Relaxed structures: Ta5W

In Ta5W, every Ta atom was replaced by Ti, Mo or Hf. Each began in the structure of Ta5W, and the atoms and the lattice relaxed within its symmetry.

Ta5W (P4/mmm), relaxed in optB86b-vdW (VASP):
{"group": "P4/mmm", "cell": {"a": 3.264, "c": 9.881}, "sites": [["Ta", "1a", 0, 0, 0], ["Ta", "2g", 0, 0, 0.3404], ["Ta", "2h", 0.5, 0.5, 0.1675], ["W", "1d", 0.5, 0.5, 0.5]]}

Ta5W (P4/mmm), relaxed in GAM (VASP):
{"group": "P4/mmm", "cell": {"a": 3.286, "c": 9.93}, "sites": [["Ta", "1a", 0, 0, 0], ["Ta", "2g", 0, 0, 0.3406], ["Ta", "2h", 0.5, 0.5, 0.1682], ["W", "1d", 0.5, 0.5, 0.5]]}

Ta5W (P4/mmm), relaxed in HSE06 (our DFT code):
{"group": "P4/mmm", "cell": {"a": 3.276, "c": 9.892}, "sites": [["Ta", "1a", 0, 0, 0], ["Ta", "2g", 0, 0, 0.3425], ["Ta", "2h", 0.5, 0.5, 0.1664], ["W", "1d", 0.5, 0.5, 0.5]]}

Ta5W (P4/mmm), relaxed in HISS (our DFT code):
{"group": "P4/mmm", "cell": {"a": 3.274, "c": 9.887}, "sites": [["Ta", "1a", 0, 0, 0], ["Ta", "2g", 0, 0, 0.3432], ["Ta", "2h", 0.5, 0.5, 0.1671], ["W", "1d", 0.5, 0.5, 0.5]]}

Ta5W (P4/mmm), relaxed in LDA (SIESTA):
{"group": "P4/mmm", "cell": {"a": 3.216, "c": 9.721}, "sites": [["Ta", "1a", 0, 0, 0], ["Ta", "2g", 0, 0, 0.3395], ["Ta", "2h", 0.5, 0.5, 0.1672], ["W", "1d", 0.5, 0.5, 0.5]]}

Ti5W (P4/mmm), unstable to distortion according to a learned potential, relaxed in r2SCAN (our DFT code) (doubtful: two programs disagree under PBEsol):
{"group": "P4/mmm", "cell": {"a": 3.161, "c": 10.18}, "sites": [["Ti", "1a", 0, 0, 0], ["Ti", "2g", 0, 0, 0.3526], ["Ti", "2h", 0.5, 0.5, 0.1744], ["W", "1d", 0.5, 0.5, 0.5]]}

Ti5W (P4/mmm), unstable to distortion according to a learned potential, relaxed in PBEsol (our DFT code) (doubtful: two programs disagree under PBEsol):
{"group": "P4/mmm", "cell": {"a": 3.137, "c": 9.988}, "sites": [["Ti", "1a", 0, 0, 0], ["Ti", "2g", 0, 0, 0.3501], ["Ti", "2h", 0.5, 0.5, 0.1729], ["W", "1d", 0.5, 0.5, 0.5]]}

Ti5W (P4/mmm), unstable to distortion according to a learned potential, relaxed in optB86b-vdW (VASP):
{"group": "P4/mmm", "cell": {"a": 3.143, "c": 10.069}, "sites": [["Ti", "1a", 0, 0, 0], ["Ti", "2g", 0, 0, 0.35], ["Ti", "2h", 0.5, 0.5, 0.1732], ["W", "1d", 0.5, 0.5, 0.5]]}

Ti5W (P4/mmm), unstable to distortion according to a learned potential, relaxed in GAM (VASP):
{"group": "P4/mmm", "cell": {"a": 3.172, "c": 10.151}, "sites": [["Ti", "1a", 0, 0, 0], ["Ti", "2g", 0, 0, 0.3496], ["Ti", "2h", 0.5, 0.5, 0.1755], ["W", "1d", 0.5, 0.5, 0.5]]}

Ti5W (P4/mmm), unstable to distortion according to a learned potential, relaxed in r2SCAN+SOC (our DFT code):
{"group": "P4/mmm", "cell": {"a": 3.158, "c": 10.196}, "sites": [["Ti", "1a", 0, 0, 0], ["Ti", "2g", 0, 0, 0.3524], ["Ti", "2h", 0.5, 0.5, 0.1745], ["W", "1d", 0.5, 0.5, 0.5]]}

Ti5W (P4/mmm), unstable to distortion according to a learned potential, relaxed in HSE06 (our DFT code):
{"group": "P4/mmm", "cell": {"a": 3.128, "c": 10.446}, "sites": [["Ti", "1a", 0, 0, 0], ["Ti", "2g", 0, 0, 0.3559], ["Ti", "2h", 0.5, 0.5, 0.1745], ["W", "1d", 0.5, 0.5, 0.5]]}

Ti5W (P4/mmm), unstable to distortion according to a learned potential, relaxed in HISS (our DFT code):
{"group": "P4/mmm", "cell": {"a": 3.127, "c": 10.455}, "sites": [["Ti", "1a", 0, 0, 0], ["Ti", "2g", 0, 0, 0.3563], ["Ti", "2h", 0.5, 0.5, 0.1724], ["W", "1d", 0.5, 0.5, 0.5]]}

Mo5W (P4/mmm), relaxed in r2SCAN (our DFT code):
{"group": "P4/mmm", "cell": {"a": 3.153, "c": 9.461}, "sites": [["Mo", "1a", 0, 0, 0], ["Mo", "2g", 0, 0, 0.333], ["Mo", "2h", 0.5, 0.5, 0.1662], ["W", "1d", 0.5, 0.5, 0.5]]}

Mo5W (P4/mmm), relaxed in optB86b-vdW (VASP):
{"group": "P4/mmm", "cell": {"a": 3.147, "c": 9.446}, "sites": [["Mo", "1a", 0, 0, 0], ["Mo", "2g", 0, 0, 0.3329], ["Mo", "2h", 0.5, 0.5, 0.1661], ["W", "1d", 0.5, 0.5, 0.5]]}

Mo5W (P4/mmm), relaxed in GAM (VASP):
{"group": "P4/mmm", "cell": {"a": 3.158, "c": 9.481}, "sites": [["Mo", "1a", 0, 0, 0], ["Mo", "2g", 0, 0, 0.3329], ["Mo", "2h", 0.5, 0.5, 0.1664], ["W", "1d", 0.5, 0.5, 0.5]]}

Mo5W (P4/mmm), relaxed in r2SCAN+SOC (our DFT code):
{"group": "P4/mmm", "cell": {"a": 3.153, "c": 9.463}, "sites": [["Mo", "1a", 0, 0, 0], ["Mo", "2g", 0, 0, 0.3329], ["Mo", "2h", 0.5, 0.5, 0.1662], ["W", "1d", 0.5, 0.5, 0.5]]}

Mo5W (P4/mmm), relaxed in HSE06 (our DFT code):
{"group": "P4/mmm", "cell": {"a": 3.141, "c": 9.413}, "sites": [["Mo", "1a", 0, 0, 0], ["Mo", "2g", 0, 0, 0.3323], ["Mo", "2h", 0.5, 0.5, 0.1662], ["W", "1d", 0.5, 0.5, 0.5]]}

Mo5W (P4/mmm), relaxed in HISS (our DFT code):
{"group": "P4/mmm", "cell": {"a": 3.136, "c": 9.385}, "sites": [["Mo", "1a", 0, 0, 0], ["Mo", "2g", 0, 0, 0.3322], ["Mo", "2h", 0.5, 0.5, 0.1663], ["W", "1d", 0.5, 0.5, 0.5]]}

Mo5W (P4/mmm), relaxed in LDA (SIESTA):
{"group": "P4/mmm", "cell": {"a": 3.119, "c": 9.363}, "sites": [["Mo", "1a", 0, 0, 0], ["Mo", "2g", 0, 0, 0.333], ["Mo", "2h", 0.5, 0.5, 0.1661], ["W", "1d", 0.5, 0.5, 0.5]]}

Hf5W (P4/mmm), relaxed in PBEsol (our DFT code):
{"group": "P4/mmm", "cell": {"a": 3.277, "c": 11.411}, "sites": [["Hf", "1a", 0, 0, 0], ["Hf", "2g", 0, 0, 0.3602], ["Hf", "2h", 0.5, 0.5, 0.1795], ["W", "1d", 0.5, 0.5, 0.5]]}

Hf5W (P4/mmm), relaxed in optB86b-vdW (VASP):
{"group": "P4/mmm", "cell": {"a": 3.289, "c": 11.483}, "sites": [["Hf", "1a", 0, 0, 0], ["Hf", "2g", 0, 0, 0.3603], ["Hf", "2h", 0.5, 0.5, 0.1793], ["W", "1d", 0.5, 0.5, 0.5]]}

Hf5W (P4/mmm), relaxed in GAM (VASP):
{"group": "P4/mmm", "cell": {"a": 3.321, "c": 11.687}, "sites": [["Hf", "1a", 0, 0, 0], ["Hf", "2g", 0, 0, 0.3601], ["Hf", "2h", 0.5, 0.5, 0.1799], ["W", "1d", 0.5, 0.5, 0.5]]}

Hf5W (P4/mmm), relaxed in r2SCAN+SOC (our DFT code):
{"group": "P4/mmm", "cell": {"a": 3.308, "c": 11.573}, "sites": [["Hf", "1a", 0, 0, 0], ["Hf", "2g", 0, 0, 0.3619], ["Hf", "2h", 0.5, 0.5, 0.1797], ["W", "1d", 0.5, 0.5, 0.5]]}

Hf5W (P4/mmm), relaxed in HSE06 (our DFT code):
{"group": "P4/mmm", "cell": {"a": 3.323, "c": 11.724}, "sites": [["Hf", "1a", 0, 0, 0], ["Hf", "2g", 0, 0, 0.3652], ["Hf", "2h", 0.5, 0.5, 0.1786], ["W", "1d", 0.5, 0.5, 0.5]]}

Hf5W (P4/mmm), relaxed in HISS (our DFT code):
{"group": "P4/mmm", "cell": {"a": 3.332, "c": 11.717}, "sites": [["Hf", "1a", 0, 0, 0], ["Hf", "2g", 0, 0, 0.3657], ["Hf", "2h", 0.5, 0.5, 0.1772], ["W", "1d", 0.5, 0.5, 0.5]]}

Mo5W (P4/mmm), held on the lattice of Ta5W, relaxed in r2SCAN (our DFT code):
{"group": "P4/mmm", "cell": {"a": 3.271, "c": 9.889}, "sites": [["Mo", "1a", 0, 0, 0], ["Mo", "2g", 0, 0, 0.3339], ["Mo", "2h", 0.5, 0.5, 0.1665], ["W", "1d", 0.5, 0.5, 0.5]]}

Mo5W (P4/mmm), held on the lattice of Ta5W, relaxed in PBEsol (our DFT code):
{"group": "P4/mmm", "cell": {"a": 3.248, "c": 9.826}, "sites": [["Mo", "1a", 0, 0, 0], ["Mo", "2g", 0, 0, 0.3338], ["Mo", "2h", 0.5, 0.5, 0.1662], ["W", "1d", 0.5, 0.5, 0.5]]}

Mo5W (P4/mmm), held on the lattice of Ta5W, relaxed in optB86b-vdW (VASP):
{"group": "P4/mmm", "cell": {"a": 3.264, "c": 9.881}, "sites": [["Mo", "1a", 0, 0, 0], ["Mo", "2g", 0, 0, 0.3341], ["Mo", "2h", 0.5, 0.5, 0.1663], ["W", "1d", 0.5, 0.5, 0.5]]}

Mo5W (P4/mmm), held on the lattice of Ta5W, relaxed in GAM (VASP):
{"group": "P4/mmm", "cell": {"a": 3.286, "c": 9.931}, "sites": [["Mo", "1a", 0, 0, 0], ["Mo", "2g", 0, 0, 0.334], ["Mo", "2h", 0.5, 0.5, 0.1669], ["W", "1d", 0.5, 0.5, 0.5]]}

Mo5W (P4/mmm), held on the lattice of Ta5W, relaxed in r2SCAN+SOC (our DFT code):
{"group": "P4/mmm", "cell": {"a": 3.271, "c": 9.89}, "sites": [["Mo", "1a", 0, 0, 0], ["Mo", "2g", 0, 0, 0.3338], ["Mo", "2h", 0.5, 0.5, 0.1664], ["W", "1d", 0.5, 0.5, 0.5]]}

Mo5W (P4/mmm), held on the lattice of Ta5W, relaxed in HSE06 (our DFT code):
{"group": "P4/mmm", "cell": {"a": 3.277, "c": 9.885}, "sites": [["Mo", "1a", 0, 0, 0], ["Mo", "2g", 0, 0, 0.3331], ["Mo", "2h", 0.5, 0.5, 0.1665], ["W", "1d", 0.5, 0.5, 0.5]]}

Mo5W (P4/mmm), held on the lattice of Ta5W, relaxed in HISS (our DFT code):
{"group": "P4/mmm", "cell": {"a": 3.273, "c": 9.894}, "sites": [["Mo", "1a", 0, 0, 0], ["Mo", "2g", 0, 0, 0.3328], ["Mo", "2h", 0.5, 0.5, 0.1667], ["W", "1d", 0.5, 0.5, 0.5]]}
